Relaxed structures: Lu2O2S

One point defect at a time was put into Lu2O2S: O vacancy; S vacancy; O interstitial. The perfect cell has 30 atoms. Its lattice was held, and the atoms relaxed.

Lu2O2S (P-3m1), relaxed in HSE06:
{"group": "P-3m1", "cell": {"a": 3.711, "c": 6.496}, "sites": [["Lu", "2d", "1/3", "2/3", 0.7167], ["O", "2d", "1/3", "2/3", 0.3706], ["S", "1a", 0, 0, 0]]}

Lu2O2S (P-3m1), relaxed in r2SCAN+rVV10:
{"group": "P-3m1", "cell": {"a": 3.687, "c": 6.456}, "sites": [["Lu", "2d", "1/3", "2/3", 0.2826], ["O", "2d", "1/3", "2/3", 0.6295], ["S", "1a", 0, 0, 0]]}

A neutral O vacancy in Lu2O2S (P-3m1), 30-atom cell, relaxed in HSE06:
{"group": "P31m", "cell": {"a": 6.427, "c": 12.992}, "sites": [["Lu", "1a", 0, 0, 0.3585], ["Lu", "1a", 0, 0, 0.8599], ["Lu", "2b", "1/3", "2/3", 0.3592], ["Lu", "2b", "1/3", "2/3", 0.8573], ["Lu", "3c", 0, 0.3336, 0.142], ["Lu", "3c", 0, 0.3393, 0.6414], ["O", "1a", 0, 0, 0.1851], ["O", "2b", "1/3", "2/3", 0.1856], ["O", "2b", "1/3", "2/3", 0.6858], ["O", "3c", 0, 0.3292, 0.813], ["O", "3c", 0, 0.3335, 0.315], ["S", "3c", 0, 0.6652, 0.9996], ["S", "3c", 0, 0.6699, 0.5009]]}

A neutral O vacancy in Lu2O2S (P-3m1), 30-atom cell, relaxed in PBEsol:
{"group": "P31m", "cell": {"a": 6.368, "c": 12.857}, "sites": [["Lu", "1a", 0, 0, 0.1391], ["Lu", "1a", 0, 0, 0.641], ["Lu", "2b", "1/3", "2/3", 0.1423], ["Lu", "2b", "1/3", "2/3", 0.6398], ["Lu", "3c", 0, 0.3337, 0.8585], ["Lu", "3c", 0, 0.3395, 0.3593], ["O", "1a", 0, 0, 0.8153], ["O", "2b", "1/3", "2/3", 0.3144], ["O", "2b", "1/3", "2/3", 0.8145], ["O", "3c", 0, 0.3282, 0.1873], ["O", "3c", 0, 0.3336, 0.6847], ["S", "3c", 0, 0.6648, 0.0005], ["S", "3c", 0, 0.6705, 0.4989]]}

A neutral O vacancy in Lu2O2S (P-3m1), 30-atom cell, relaxed in r2SCAN:
{"group": "P31m", "cell": {"a": 6.408, "c": 12.958}, "sites": [["Lu", "1a", 0, 0, 0.3587], ["Lu", "1a", 0, 0, 0.8599], ["Lu", "2b", "1/3", "2/3", 0.3595], ["Lu", "2b", "1/3", "2/3", 0.8574], ["Lu", "3c", 0, 0.3336, 0.1419], ["Lu", "3c", 0, 0.3391, 0.6412], ["O", "1a", 0, 0, 0.1851], ["O", "2b", "1/3", "2/3", 0.1857], ["O", "2b", "1/3", "2/3", 0.6858], ["O", "3c", 0, 0.3288, 0.8128], ["O", "3c", 0, 0.3336, 0.315], ["S", "3c", 0, 0.6651, 0.9995], ["S", "3c", 0, 0.6701, 0.5011]]}

A neutral O vacancy in Lu2O2S (P-3m1), 30-atom cell, relaxed in r2SCAN+rVV10:
{"group": "P31m", "cell": {"a": 6.386, "c": 12.913}, "sites": [["Lu", "1a", 0, 0, 0.14], ["Lu", "1a", 0, 0, 0.6412], ["Lu", "2b", "1/3", "2/3", 0.1424], ["Lu", "2b", "1/3", "2/3", 0.6403], ["Lu", "3c", 0, 0.3336, 0.8583], ["Lu", "3c", 0, 0.3387, 0.359], ["O", "1a", 0, 0, 0.815], ["O", "2b", "1/3", "2/3", 0.3142], ["O", "2b", "1/3", "2/3", 0.8144], ["O", "3c", 0, 0.3287, 0.1872], ["O", "3c", 0, 0.3336, 0.6849], ["S", "3c", 0, 0.6651, 0.0005], ["S", "3c", 0, 0.6701, 0.4989]]}

A neutral S vacancy in Lu2O2S (P-3m1), 30-atom cell, relaxed in HSE06:
{"group": "P-31m", "cell": {"a": 6.427, "c": 12.992}, "sites": [["Lu", "6k", 0, 0.3318, 0.8602], ["Lu", "6k", 0, 0.3332, 0.3573], ["O", "6k", 0, 0.3321, 0.1832], ["O", "6k", 0, 0.3338, 0.6865], ["S", "1b", 0, 0, 0.5], ["S", "2c", "1/3", "2/3", 0], ["S", "2d", "1/3", "2/3", 0.5]]}

A neutral S vacancy in Lu2O2S (P-3m1), 30-atom cell, relaxed in PBEsol:
{"group": "P-31m", "cell": {"a": 6.368, "c": 12.857}, "sites": [["Lu", "6k", 0, 0.3325, 0.1392], ["Lu", "6k", 0, 0.3331, 0.6421], ["O", "6k", 0, 0.3318, 0.8171], ["O", "6k", 0, 0.3341, 0.3137], ["S", "1b", 0, 0, 0.5], ["S", "2c", "1/3", "2/3", 0], ["S", "2d", "1/3", "2/3", 0.5]]}

A neutral S vacancy in Lu2O2S (P-3m1), 30-atom cell, relaxed in r2SCAN:
{"group": "P-31m", "cell": {"a": 6.408, "c": 12.958}, "sites": [["Lu", "6k", 0, 0.3321, 0.8603], ["Lu", "6k", 0, 0.3332, 0.3575], ["O", "6k", 0, 0.3319, 0.1832], ["O", "6k", 0, 0.334, 0.6865], ["S", "1b", 0, 0, 0.5], ["S", "2c", "1/3", "2/3", 0], ["S", "2d", "1/3", "2/3", 0.5]]}

A neutral S vacancy in Lu2O2S (P-3m1), 30-atom cell, relaxed in r2SCAN+rVV10:
{"group": "P-31m", "cell": {"a": 6.386, "c": 12.913}, "sites": [["Lu", "6k", 0, 0.332, 0.1394], ["Lu", "6k", 0, 0.3332, 0.6424], ["O", "6k", 0, 0.332, 0.8169], ["O", "6k", 0, 0.3339, 0.3135], ["S", "1b", 0, 0, 0.5], ["S", "2c", "1/3", "2/3", 0], ["S", "2d", "1/3", "2/3", 0.5]]}

A neutral O interstitial in Lu2O2S (P-3m1), 30-atom cell, relaxed in HSE06:
31
Lattice="5.566 -3.2135 0 0 -6.4271 0 0 0 -12.9917" pbc="T T T"
S 3.696 -6.419 -12.988
S 1.848 -3.202 -12.988
S 5.552 -3.213 -12.988
Lu 0.022 -4.297 -11.196
Lu 3.744 -4.301 -11.15
Lu 1.886 -1.091 -11.15
O 1.891 -5.376 -10.635
O 3.731 -2.174 -10.588
O 0.038 -2.144 -10.588
O 0.057 -4.318 -9.011
O 1.924 -7.498 -8.889
O 3.745 -4.344 -8.889
Lu 1.839 -5.347 -8.412
Lu 3.781 -8.599 -8.337
Lu 0.061 -2.189 -8.337
O 4.543 -6.908 -6.859
S 5.531 -3.297 -6.484
S 1.91 -3.141 -6.484
S 3.216 -6.141 -6.27
Lu 5.518 -7.47 -4.712
Lu 3.654 -4.185 -4.568
Lu 1.741 -1.072 -4.568
O 3.665 -8.478 -4.074
O 5.464 -5.362 -4.074
O 1.76 -5.301 -4.059
O 5.52 -7.472 -2.382
O 3.661 -4.237 -2.366
O 1.789 -1.052 -2.366
Lu 3.678 -8.522 -1.813
Lu 5.508 -5.351 -1.813
Lu 1.793 -5.32 -1.822

A neutral O interstitial in Lu2O2S (P-3m1), 30-atom cell, relaxed in PBEsol:
31
Lattice="5.5151 -3.1842 0 0 -6.3683 0 0 0 -12.8575" pbc="T T T"
S 3.66 -6.359 -12.855
S 1.831 -3.171 -12.854
S 5.501 -3.184 -12.854
Lu 0.017 -4.255 -11.093
Lu 3.706 -4.259 -11.044
Lu 1.865 -1.08 -11.044
O 1.87 -5.325 -10.532
O 3.693 -2.151 -10.484
O 0.033 -2.123 -10.484
O 0.05 -4.274 -8.921
O 1.901 -7.429 -8.796
O 3.707 -4.3 -8.796
Lu 1.817 -5.295 -8.324
Lu 3.742 -8.519 -8.245
Lu 0.057 -2.166 -8.245
O 4.529 -6.861 -6.778
S 5.486 -3.272 -6.416
S 1.9 -3.115 -6.416
S 3.177 -6.08 -6.207
Lu 5.472 -7.405 -4.671
Lu 3.623 -4.145 -4.523
Lu 1.725 -1.065 -4.523
O 3.633 -8.397 -4.034
O 1.751 -5.256 -4.018
O 5.411 -5.316 -4.034
O 5.474 -7.406 -2.355
O 3.629 -4.199 -2.334
O 1.774 -1.044 -2.334
Lu 3.646 -8.445 -1.786
Lu 1.78 -5.273 -1.792
Lu 5.459 -5.304 -1.786

A neutral O interstitial in Lu2O2S (P-3m1), 30-atom cell, relaxed in r2SCAN:
31
Lattice="5.5495 -3.204 0 0 -6.408 0 0 0 -12.9576" pbc="T T T"
S 3.685 -6.4 -12.954
S 1.842 -3.192 -12.954
S 5.535 -3.203 -12.954
Lu 0.021 -4.284 -11.17
Lu 3.731 -4.288 -11.123
Lu 1.88 -1.087 -11.123
O 1.884 -5.36 -10.606
O 3.719 -2.167 -10.56
O 0.037 -2.137 -10.56
O 0.056 -4.304 -8.988
O 1.917 -7.475 -8.866
O 3.732 -4.331 -8.866
Lu 1.833 -5.33 -8.387
Lu 3.768 -8.573 -8.314
Lu 0.059 -2.181 -8.314
O 4.546 -6.897 -6.838
S 5.513 -3.29 -6.467
S 1.906 -3.13 -6.467
S 3.206 -6.123 -6.254
Lu 5.501 -7.448 -4.701
Lu 3.643 -4.173 -4.558
Lu 1.735 -1.068 -4.558
O 3.654 -8.451 -4.064
O 5.447 -5.347 -4.064
O 1.755 -5.285 -4.046
O 5.504 -7.45 -2.376
O 3.65 -4.224 -2.36
O 1.784 -1.049 -2.36
Lu 3.666 -8.497 -1.807
Lu 1.788 -5.304 -1.814
Lu 5.492 -5.335 -1.807

A neutral O interstitial in Lu2O2S (P-3m1), 30-atom cell, relaxed in r2SCAN+rVV10:
31
Lattice="5.5308 -3.1932 0 0 -6.3864 0 0 0 -12.9127" pbc="T T T"
S 3.671 -6.377 -12.909
S 1.836 -3.181 -12.909
S 5.516 -3.193 -12.909
Lu 0.018 -4.268 -11.135
Lu 3.716 -4.272 -11.087
Lu 1.871 -1.082 -11.087
O 1.875 -5.34 -10.571
O 3.704 -2.159 -10.525
O 0.034 -2.129 -10.525
O 0.052 -4.288 -8.959
O 1.909 -7.449 -8.835
O 3.718 -4.315 -8.835
Lu 1.824 -5.311 -8.356
Lu 3.754 -8.543 -8.283
Lu 0.057 -2.173 -8.283
O 4.54 -6.879 -6.812
S 5.497 -3.28 -6.444
S 1.902 -3.121 -6.444
S 3.198 -6.104 -6.234
Lu 5.485 -7.424 -4.688
Lu 3.631 -4.158 -4.543
Lu 1.73 -1.066 -4.543
O 3.643 -8.422 -4.05
O 1.752 -5.269 -4.032
O 5.428 -5.33 -4.05
O 5.487 -7.426 -2.368
O 3.639 -4.21 -2.35
O 1.779 -1.046 -2.35
Lu 3.655 -8.469 -1.798
Lu 1.784 -5.288 -1.804
Lu 5.475 -5.318 -1.798
